Relaxed structures: GeS2

In GeS2, one S atom in 32 was replaced by Se, Br or Te. All runs used one cell of 48 atoms, in which the atoms and the lattice relaxed.

Se substituting for S in GeS2 (I-42d), 1 in 32, relaxed in HSE06:
{"group": "C2", "cell": {"a": 21.376, "b": 11.47, "c": 11.497, "beta": 122.35}, "sites": [["Ge", "4c", 0.0624, 0.4371, 0.1878], ["Ge", "4c", 0.0625, 0.9375, 0.6866], ["Ge", "4c", 0.0627, 0.4369, 0.6874], ["Ge", "4c", 0.0641, 0.9382, 0.193], ["Ge", "4c", 0.1871, 0.6871, 0.3118], ["Ge", "4c", 0.1875, 0.6874, 0.8123], ["Ge", "4c", 0.188, 0.187, 0.813], ["Ge", "4c", 0.1886, 0.1873, 0.3152], ["S", "2a", 0, 0.5476, 0], ["S", "2b", 0, 0.0491, 0.5], ["S", "2b", 0, 0.5476, 0.5], ["S", "4c", 0.0002, 0.3257, 0.7501], ["S", "4c", 0.001, 0.8262, 0.2534], ["S", "4c", 0.1244, 0.5625, 0.3606], ["S", "4c", 0.1246, 0.5624, 0.8602], ["S", "4c", 0.1249, 0.8131, 0.1402], ["S", "4c", 0.1251, 0.0618, 0.8605], ["S", "4c", 0.1254, 0.8124, 0.639], ["S", "4c", 0.1257, 0.312, 0.6397], ["S", "4c", 0.1259, 0.3121, 0.1415], ["S", "4c", 0.1279, 0.0619, 0.3675], ["S", "4c", 0.249, 0.7988, 0.4985], ["S", "4c", 0.2493, 0.5758, 0.2488], ["S", "4c", 0.2498, 0.5762, 0.7495], ["S", "4c", 0.2499, 0.7981, 0.9998], ["Se", "2a", 0, 0.0607, 0]]}

Se substituting for S in GeS2 (I-42d), 1 in 32, relaxed in PBEsol:
{"group": "C2", "cell": {"a": 21.212, "b": 11.194, "c": 11.219, "beta": 121.76}, "sites": [["Ge", "4c", 0.0623, 0.0622, 0.6879], ["Ge", "4c", 0.0625, 0.5626, 0.1866], ["Ge", "4c", 0.0628, 0.0617, 0.1874], ["Ge", "4c", 0.0641, 0.5634, 0.6928], ["Ge", "4c", 0.187, 0.312, 0.8117], ["Ge", "4c", 0.1875, 0.3124, 0.3124], ["Ge", "4c", 0.188, 0.8119, 0.313], ["Ge", "4c", 0.1886, 0.8122, 0.8154], ["S", "2a", 0, 0.1795, 0], ["S", "2a", 0, 0.6812, 0], ["S", "2b", 0, 0.1798, 0.5], ["S", "4c", 0.0003, 0.9434, 0.2503], ["S", "4c", 0.0009, 0.4442, 0.7531], ["S", "4c", 0.1243, 0.1876, 0.8678], ["S", "4c", 0.1246, 0.1873, 0.3673], ["S", "4c", 0.1248, 0.4381, 0.633], ["S", "4c", 0.125, 0.687, 0.3676], ["S", "4c", 0.1254, 0.4373, 0.1319], ["S", "4c", 0.1257, 0.9369, 0.1325], ["S", "4c", 0.1258, 0.9371, 0.6346], ["S", "4c", 0.1279, 0.6867, 0.8747], ["S", "4c", 0.2489, 0.4308, 0.9984], ["S", "4c", 0.2492, 0.1935, 0.7488], ["S", "4c", 0.2498, 0.4303, 0.4999], ["S", "4c", 0.2499, 0.1941, 0.2497], ["Se", "2b", 0, 0.6935, 0.5]]}

Se substituting for S in GeS2 (I-42d), 1 in 32, relaxed in r2SCAN:
{"group": "C2", "cell": {"a": 21.323, "b": 11.368, "c": 11.392, "beta": 122.12}, "sites": [["Ge", "4c", 0.0624, 0.4372, 0.1879], ["Ge", "4c", 0.0625, 0.9375, 0.6866], ["Ge", "4c", 0.0627, 0.4368, 0.6874], ["Ge", "4c", 0.0641, 0.9382, 0.193], ["Ge", "4c", 0.187, 0.687, 0.3118], ["Ge", "4c", 0.1875, 0.6874, 0.8124], ["Ge", "4c", 0.188, 0.187, 0.813], ["Ge", "4c", 0.1886, 0.1873, 0.3152], ["S", "2a", 0, 0.5503, 0], ["S", "2b", 0, 0.0516, 0.5], ["S", "2b", 0, 0.5501, 0.5], ["S", "4c", 0.0003, 0.323, 0.7502], ["S", "4c", 0.0008, 0.8236, 0.2532], ["S", "4c", 0.1243, 0.5625, 0.3633], ["S", "4c", 0.1246, 0.5623, 0.8628], ["S", "4c", 0.1248, 0.813, 0.1375], ["S", "4c", 0.1252, 0.0618, 0.8631], ["S", "4c", 0.1254, 0.8123, 0.6364], ["S", "4c", 0.1256, 0.3119, 0.6369], ["S", "4c", 0.1261, 0.3125, 0.1391], ["S", "4c", 0.1278, 0.062, 0.37], ["S", "4c", 0.249, 0.8013, 0.4984], ["S", "4c", 0.2492, 0.5732, 0.2487], ["S", "4c", 0.2498, 0.8008, 0.9999], ["S", "4c", 0.2499, 0.5737, 0.7496], ["Se", "2a", 0, 0.0632, 0]]}

Br substituting for S in GeS2 (I-42d), 1 in 32, spin-polarized, relaxed in HSE06:
{"group": "C2", "cell": {"a": 21.409, "b": 11.431, "c": 11.622, "beta": 121.59}, "sites": [["Br", "2a", 0, 0.0383, 0], ["Ge", "4c", 0.0617, 0.4355, 0.1868], ["Ge", "4c", 0.0626, 0.9385, 0.6819], ["Ge", "4c", 0.063, 0.4372, 0.6863], ["Ge", "4c", 0.0732, 0.9424, 0.2257], ["Ge", "4c", 0.1873, 0.6869, 0.3113], ["Ge", "4c", 0.1884, 0.6885, 0.8113], ["Ge", "4c", 0.1887, 0.1873, 0.8168], ["Ge", "4c", 0.1915, 0.1889, 0.3242], ["S", "2a", 0, 0.5442, 0], ["S", "2b", 0, 0.0516, 0.5], ["S", "2b", 0, 0.5457, 0.5], ["S", "4c", 0.0014, 0.3255, 0.7505], ["S", "4c", 0.0043, 0.8258, 0.2682], ["S", "4c", 0.1229, 0.5648, 0.8547], ["S", "4c", 0.1229, 0.0606, 0.8564], ["S", "4c", 0.1234, 0.5607, 0.3565], ["S", "4c", 0.1253, 0.3053, 0.1463], ["S", "4c", 0.1264, 0.8187, 0.152], ["S", "4c", 0.1287, 0.3119, 0.6451], ["S", "4c", 0.129, 0.8146, 0.6413], ["S", "4c", 0.1389, 0.0666, 0.3965], ["S", "4c", 0.2456, 0.8003, 0.4943], ["S", "4c", 0.247, 0.5761, 0.2419], ["S", "4c", 0.2492, 0.2973, 0.0023], ["S", "4c", 0.2495, 0.5767, 0.7458]]}

Br substituting for S in GeS2 (I-42d), 1 in 32, spin-polarized, relaxed in PBEsol:
{"group": "C2", "cell": {"a": 21.244, "b": 11.157, "c": 11.33, "beta": 121.04}, "sites": [["Br", "2b", 0, 0.671, 0.5], ["Ge", "4c", 0.0615, 0.0613, 0.6867], ["Ge", "4c", 0.0628, 0.5624, 0.1819], ["Ge", "4c", 0.0633, 0.0617, 0.1864], ["Ge", "4c", 0.0731, 0.5672, 0.727], ["Ge", "4c", 0.1871, 0.3118, 0.8109], ["Ge", "4c", 0.1887, 0.8119, 0.3167], ["Ge", "4c", 0.1888, 0.3133, 0.3114], ["Ge", "4c", 0.191, 0.8145, 0.824], ["S", "2a", 0, 0.1776, 0], ["S", "2a", 0, 0.6827, 0], ["S", "2b", 0, 0.1777, 0.5], ["S", "4c", 0.0018, 0.9435, 0.2517], ["S", "4c", 0.0039, 0.4428, 0.7674], ["S", "4c", 0.1233, 0.6844, 0.3636], ["S", "4c", 0.1233, 0.1861, 0.8641], ["S", "4c", 0.1235, 0.1894, 0.3621], ["S", "4c", 0.1255, 0.9314, 0.6393], ["S", "4c", 0.126, 0.4444, 0.6447], ["S", "4c", 0.1284, 0.9359, 0.1373], ["S", "4c", 0.129, 0.4387, 0.1336], ["S", "4c", 0.1377, 0.6944, 0.9038], ["S", "4c", 0.2456, 0.4326, 0.9938], ["S", "4c", 0.2464, 0.1936, 0.7405], ["S", "4c", 0.2491, 0.9296, 0.502], ["S", "4c", 0.2498, 0.6946, 0.7536]]}

Br substituting for S in GeS2 (I-42d), 1 in 32, spin-polarized, relaxed in r2SCAN:
{"group": "C2", "cell": {"a": 21.364, "b": 11.319, "c": 11.495, "beta": 121.35}, "sites": [["Br", "2b", 0, 0.6683, 0.5], ["Ge", "4c", 0.0616, 0.0608, 0.6869], ["Ge", "4c", 0.0628, 0.5631, 0.1822], ["Ge", "4c", 0.0632, 0.0618, 0.1863], ["Ge", "4c", 0.0729, 0.5674, 0.7261], ["Ge", "4c", 0.1868, 0.312, 0.8107], ["Ge", "4c", 0.1887, 0.3133, 0.3112], ["Ge", "4c", 0.1889, 0.8122, 0.3169], ["Ge", "4c", 0.1911, 0.8139, 0.8243], ["S", "2a", 0, 0.1734, 0], ["S", "2a", 0, 0.6787, 0], ["S", "2b", 0, 0.1726, 0.5], ["S", "4c", 0.0016, 0.9476, 0.251], ["S", "4c", 0.0035, 0.4477, 0.7666], ["S", "4c", 0.1234, 0.6852, 0.3596], ["S", "4c", 0.1234, 0.1858, 0.8597], ["S", "4c", 0.1234, 0.1894, 0.3578], ["S", "4c", 0.1254, 0.9308, 0.6437], ["S", "4c", 0.1256, 0.4439, 0.6483], ["S", "4c", 0.1285, 0.9363, 0.1417], ["S", "4c", 0.1289, 0.4392, 0.138], ["S", "4c", 0.1382, 0.6924, 0.8995], ["S", "4c", 0.2457, 0.4281, 0.994], ["S", "4c", 0.2461, 0.1984, 0.7402], ["S", "4c", 0.2493, 0.9254, 0.5023], ["S", "4c", 0.2499, 0.1989, 0.246]]}

Te substituting for S in GeS2 (I-42d), 1 in 32, relaxed in HSE06:
{"group": "C2", "cell": {"a": 21.38, "b": 11.506, "c": 11.568, "beta": 122.19}, "sites": [["Ge", "4c", 0.0623, 0.5624, 0.1849], ["Ge", "4c", 0.0624, 0.0621, 0.6887], ["Ge", "4c", 0.0629, 0.0607, 0.1871], ["Ge", "4c", 0.0669, 0.564, 0.7015], ["Ge", "4c", 0.1865, 0.3114, 0.8108], ["Ge", "4c", 0.1873, 0.3122, 0.3121], ["Ge", "4c", 0.1886, 0.8111, 0.3138], ["Ge", "4c", 0.1905, 0.8122, 0.8199], ["S", "2a", 0, 0.1699, 0], ["S", "2a", 0, 0.674, 0], ["S", "2b", 0, 0.1701, 0.5], ["S", "4c", 0.0002, 0.9504, 0.25], ["S", "4c", 0.0029, 0.4516, 0.7596], ["S", "4c", 0.123, 0.1882, 0.8588], ["S", "4c", 0.1238, 0.187, 0.3579], ["S", "4c", 0.125, 0.4388, 0.6432], ["S", "4c", 0.125, 0.6856, 0.3586], ["S", "4c", 0.1262, 0.4371, 0.1403], ["S", "4c", 0.1267, 0.936, 0.1418], ["S", "4c", 0.1287, 0.9385, 0.6482], ["S", "4c", 0.1323, 0.6861, 0.8762], ["S", "4c", 0.2474, 0.4232, 0.9957], ["S", "4c", 0.2483, 0.2004, 0.7473], ["S", "4c", 0.2495, 0.2019, 0.2486], ["S", "4c", 0.2497, 0.4213, 0.4996], ["Te", "2b", 0, 0.7017, 0.5]]}

Te substituting for S in GeS2 (I-42d), 1 in 32, relaxed in PBEsol:
{"group": "C2", "cell": {"a": 21.221, "b": 11.231, "c": 11.283, "beta": 121.59}, "sites": [["Ge", "4c", 0.0622, 0.5625, 0.1851], ["Ge", "4c", 0.0622, 0.0625, 0.689], ["Ge", "4c", 0.0631, 0.0603, 0.1873], ["Ge", "4c", 0.0668, 0.5641, 0.7007], ["Ge", "4c", 0.1863, 0.311, 0.8104], ["Ge", "4c", 0.1872, 0.3123, 0.3124], ["Ge", "4c", 0.1888, 0.8108, 0.3136], ["Ge", "4c", 0.1906, 0.8121, 0.8203], ["S", "2a", 0, 0.1765, 0], ["S", "2a", 0, 0.6811, 0], ["S", "2b", 0, 0.1776, 0.5], ["S", "4c", 0.0006, 0.943, 0.2509], ["S", "4c", 0.0029, 0.4448, 0.7591], ["S", "4c", 0.1227, 0.1887, 0.8663], ["S", "4c", 0.1238, 0.1867, 0.3651], ["S", "4c", 0.1249, 0.686, 0.3657], ["S", "4c", 0.125, 0.4387, 0.6358], ["S", "4c", 0.1259, 0.4369, 0.1332], ["S", "4c", 0.1267, 0.9357, 0.1344], ["S", "4c", 0.1289, 0.9392, 0.6418], ["S", "4c", 0.1323, 0.6858, 0.8831], ["S", "4c", 0.2472, 0.43, 0.9954], ["S", "4c", 0.2481, 0.1927, 0.7471], ["S", "4c", 0.2496, 0.4285, 0.5], ["S", "4c", 0.2497, 0.195, 0.2494], ["Te", "2b", 0, 0.7103, 0.5]]}

Te substituting for S in GeS2 (I-42d), 1 in 32, relaxed in r2SCAN:
{"group": "C2", "cell": {"a": 21.333, "b": 11.409, "c": 11.464, "beta": 121.98}, "sites": [["Ge", "4c", 0.0624, 0.0624, 0.6889], ["Ge", "4c", 0.0624, 0.5624, 0.185], ["Ge", "4c", 0.063, 0.0606, 0.1872], ["Ge", "4c", 0.0668, 0.5637, 0.7014], ["Ge", "4c", 0.1864, 0.3111, 0.8107], ["Ge", "4c", 0.1874, 0.3122, 0.3123], ["Ge", "4c", 0.1888, 0.8111, 0.3136], ["Ge", "4c", 0.1905, 0.8123, 0.82], ["S", "2a", 0, 0.1724, 0], ["S", "2a", 0, 0.6764, 0], ["S", "2b", 0, 0.173, 0.5], ["S", "4c", 0.0004, 0.9479, 0.2504], ["S", "4c", 0.0027, 0.449, 0.7593], ["S", "4c", 0.1229, 0.1883, 0.8618], ["S", "4c", 0.1239, 0.1868, 0.3606], ["S", "4c", 0.1248, 0.4384, 0.6405], ["S", "4c", 0.1253, 0.6855, 0.3612], ["S", "4c", 0.1261, 0.4369, 0.1376], ["S", "4c", 0.1266, 0.9359, 0.139], ["S", "4c", 0.1292, 0.9395, 0.6463], ["S", "4c", 0.1321, 0.6862, 0.8784], ["S", "4c", 0.2474, 0.4256, 0.9955], ["S", "4c", 0.2481, 0.1977, 0.747], ["S", "4c", 0.2496, 0.1995, 0.2489], ["S", "4c", 0.2497, 0.4239, 0.4998], ["Te", "2b", 0, 0.7043, 0.5]]}
